Relaxed structures: NbW2S5Te

The amount of As in NbW2S5Te was varied, by putting it in place of one S atom (site 2 of 5) in cells of 27, 18 and 9 atoms. In each cell the atoms and the lattice relaxed.

NbW2S5Te (Cm), relaxed in rVV10:
{"group": "Cm", "cell": {"a": 12.851, "b": 3.345, "c": 10.107, "beta": 121.94}, "sites": [["Nb", "2a", 0.1731, 0.5, 0.3289], ["S", "2a", 0.0066, 0, 0.247], ["S", "2a", 0.0503, 0.5, 0.867], ["S", "2a", 0.1719, 0.5, 0.5747], ["S", "2a", 0.2271, 0, 0.1927], ["S", "2a", 0.3973, 0.5, 0.5378], ["Te", "2a", 0.3083, 0, 0.9159], ["W", "2a", 0.005, 0, 0.0053], ["W", "2a", 0.3353, 0, 0.6619]]}

NbW2S5Te (Cm), relaxed in HSE06+D3(BJ):
{"group": "Cm", "cell": {"a": 12.215, "b": 3.241, "c": 9.668, "beta": 120.81}, "sites": [["Nb", "2a", 0.1723, 0.5, 0.3289], ["S", "2a", 0.0021, 0, 0.2493], ["S", "2a", 0.0546, 0.5, 0.8644], ["S", "2a", 0.1689, 0.5, 0.5782], ["S", "2a", 0.2301, 0, 0.1908], ["S", "2a", 0.4, 0.5, 0.5339], ["Te", "2a", 0.306, 0, 0.9188], ["W", "2a", 0.0048, 0, 0.0045], ["W", "2a", 0.3361, 0, 0.6624]]}

As substituting for S (site 2 of 5) in NbW2S5Te (Cm), 6.67% As, relaxed in r2SCAN+D3(BJ):
27
Lattice="6.345 -4.9601 -0.0383 -6.345 -4.9601 0.0383 -1.0718 4.9601 -8.4721" pbc="T T T"
Te 0.899 -3.307 -7.756
Te 0.894 -0.008 -7.762
Te -5.451 -1.646 -7.724
S 3.927 -1.645 -7.388
S -2.404 -3.307 -7.333
S -2.418 -0.009 -7.35
W 5.567 -1.657 -5.656
W -0.762 -3.307 -5.601
W -0.778 0.004 -5.617
S 0.835 -4.972 -4.881
S 0.835 -1.641 -4.881
S 0.829 1.653 -4.878
S -2.2 -4.959 -4.557
S 4.136 -3.307 -4.596
S -2.2 -1.654 -4.557
Nb -0.45 -4.986 -2.78
Nb 5.874 -3.307 -2.822
Nb -0.45 -1.628 -2.78
S 1.214 -6.635 -2.084
As 1.382 -3.307 -2.124
S 1.214 0.021 -2.084
S 4.464 -4.951 -1.659
S -1.881 -6.622 -1.621
S -1.836 -3.307 -1.629
W 6.299 -4.954 -0.08
W -0.046 -6.619 -0.042
W -0.042 -3.307 -0.031

As substituting for S (site 2 of 5) in NbW2S5Te (Cm), 6.67% As, relaxed in rVV10:
27
Lattice="6.4217 -5.0241 -0.042 -6.4217 -5.0241 0.042 -1.0805 5.0241 -8.5856" pbc="T T T"
Te 0.916 -3.349 -7.856
Te 0.932 -0.004 -7.862
Te -5.49 -1.671 -7.82
S 3.97 -1.675 -7.49
S -2.421 -3.349 -7.437
S -2.452 0 -7.448
W -0.772 -3.349 -5.652
W 5.636 -1.675 -5.73
W -0.786 0 -5.688
S 0.853 -5.036 -4.935
S 0.853 -1.663 -4.935
S 0.848 1.675 -4.938
S 4.184 -3.349 -4.657
S -2.244 -5.03 -4.616
S -2.244 -1.669 -4.616
Nb 5.949 -3.349 -2.86
Nb -0.473 -5.03 -2.821
Nb -0.473 -1.669 -2.821
As 1.455 -3.349 -2.163
S 1.228 -6.708 -2.119
S 1.228 0.009 -2.119
S -1.907 -6.704 -1.652
S 4.514 -5.018 -1.694
S -1.88 -3.349 -1.651
W -0.037 -3.349 -0.053
W -0.046 -6.685 -0.047
W -0.046 -0.014 -0.047

As substituting for S (site 2 of 5) in NbW2S5Te (Cm), 6.67% As, relaxed in HSE06+D3(BJ):
27
Lattice="6.0634 -4.883 -0.0071 -6.0634 -4.883 0.0071 -1.0648 4.883 -8.3074" pbc="T T T"
Te 0.888 -3.255 -7.616
Te -5.188 -1.615 -7.616
Te 0.875 -0.013 -7.623
S -2.419 -3.255 -7.178
S 3.64 -1.615 -7.203
S -2.423 -0.013 -7.196
W -0.762 -3.255 -5.49
W 5.293 -1.638 -5.511
W -0.77 0.01 -5.504
S 0.844 -4.898 -4.794
S 0.844 -1.612 -4.794
S 0.852 1.628 -4.792
S 3.857 -3.255 -4.456
S -2.186 -4.883 -4.446
S -2.186 -1.628 -4.446
Nb 5.608 -3.255 -2.755
Nb -0.426 -4.94 -2.708
Nb -0.426 -1.57 -2.708
S 1.24 -6.545 -2.052
As 1.373 -3.255 -2.108
S -4.823 -4.849 -2.045
S -1.887 -6.532 -1.6
S 4.177 -4.862 -1.607
S -1.814 -3.255 -1.607
W 6.01 -4.867 -0.055
W -0.054 -6.527 -0.048
W -0.054 -3.255 -0.014

As substituting for S (site 2 of 5) in NbW2S5Te (Cm), 10% As, relaxed in r2SCAN+D3(BJ):
18
Lattice="-6.3614 1.6525 0.0458 -0.0007 6.6071 -0.0047 -1.0628 -1.6456 -8.4789" pbc="T T T"
Te -5.461 1.658 -7.699
Te -5.445 4.961 -7.725
S -2.422 3.307 -7.372
S -2.391 0.008 -7.348
W -0.768 0.007 -5.587
W -0.785 3.304 -5.644
S -5.526 3.323 -4.838
S -5.538 6.597 -4.836
S -2.209 1.667 -4.561
S -2.21 4.947 -4.571
Nb -0.461 1.631 -2.792
Nb -0.477 4.979 -2.784
As -4.933 1.652 -2.077
S -5.174 4.959 -2.042
S -1.871 3.295 -1.632
S -1.87 6.616 -1.625
W -0.03 6.598 -0.063
W -0.046 3.312 -0.025

As substituting for S (site 2 of 5) in NbW2S5Te (Cm), 10% As, relaxed in rVV10:
18
Lattice="-6.4197 1.6777 0.058 -0.0008 6.7079 -0.0034 -1.0575 -1.6725 -8.5897" pbc="T T T"
Te -5.479 1.683 -7.784
Te -5.469 5.033 -7.809
S -2.43 3.358 -7.47
S -2.406 0.005 -7.445
W -0.767 0.006 -5.65
W -0.782 3.353 -5.703
S -5.56 3.371 -4.877
S -5.571 6.698 -4.876
S -2.237 1.69 -4.618
S -2.239 5.023 -4.629
Nb -0.466 1.664 -2.823
Nb -0.484 5.046 -2.818
As -4.942 1.676 -2.104
S -5.209 5.035 -2.059
S -1.905 3.347 -1.661
S -1.896 6.717 -1.656
W -0.03 -0.004 -0.073
W -0.049 3.358 -0.035

As substituting for S (site 2 of 5) in NbW2S5Te (Cm), 10% As, relaxed in HSE06+D3(BJ):
18
Lattice="-6.0898 1.6218 0.0105 -0.0024 6.478 -0.0079 -1.0617 -1.609 -8.3202" pbc="T T T"
Te -5.208 1.628 -7.587
Te -5.177 4.871 -7.617
S -2.394 0.01 -7.207
S -2.442 3.247 -7.229
W -0.771 0.011 -5.468
W -0.788 3.244 -5.546
S -5.24 3.265 -4.796
S -5.261 6.474 -4.783
S -2.212 1.641 -4.459
S -2.217 4.846 -4.468
Nb -0.448 1.586 -2.757
Nb -0.484 4.898 -2.739
As -4.63 1.624 -2.084
S -4.898 4.871 -2.052
S -1.862 3.22 -1.615
S -1.879 6.496 -1.602
W -0.028 6.451 -0.067
W -0.044 3.262 -0.016

As substituting for S (site 2 of 5) in NbW2S5Te (Cm), 20% As, relaxed in r2SCAN+D3(BJ):
9
Lattice="0 -3.2247 0 -6.4841 1.6124 -0.0061 -1.1557 1.6124 -8.5608" pbc="T T T"
Te -5.657 1.612 -7.8
S -2.507 0 -7.434
W -0.876 0 -5.66
S -5.74 0 -4.94
S -2.322 -1.612 -4.581
Nb -0.554 -1.612 -2.848
As -4.991 -1.612 -2.153
S -1.895 0 -1.636
W -0.035 0 -0.045

As substituting for S (site 2 of 5) in NbW2S5Te (Cm), 20% As, relaxed in rVV10:
9
Lattice="0 -3.2792 0 -6.5562 1.6396 0.0212 -1.1323 1.6396 -8.6541" pbc="T T T"
Te -5.686 1.64 -7.861
S -2.501 0 -7.515
W -0.86 0 -5.707
S -5.776 0 -4.948
S -2.336 -1.64 -4.625
Nb -0.549 -1.64 -2.853
As -5 -1.64 -2.172
S -1.936 0 -1.662
W -0.048 0 -0.076

As substituting for S (site 2 of 5) in NbW2S5Te (Cm), 20% As, relaxed in HSE06+D3(BJ):
9
Lattice="0 -3.1601 0 -6.1904 1.58 -0.0495 -1.1608 1.58 -8.412" pbc="T T T"
Te -5.375 1.58 -7.708
S -2.528 0 -7.293
W -0.88 0 -5.565
S -5.437 0 -4.912
S -2.324 -1.58 -4.485
Nb -0.549 -1.58 -2.815
As -4.696 -1.58 -2.165
S -1.891 0 -1.61
W -0.033 0 -0.032
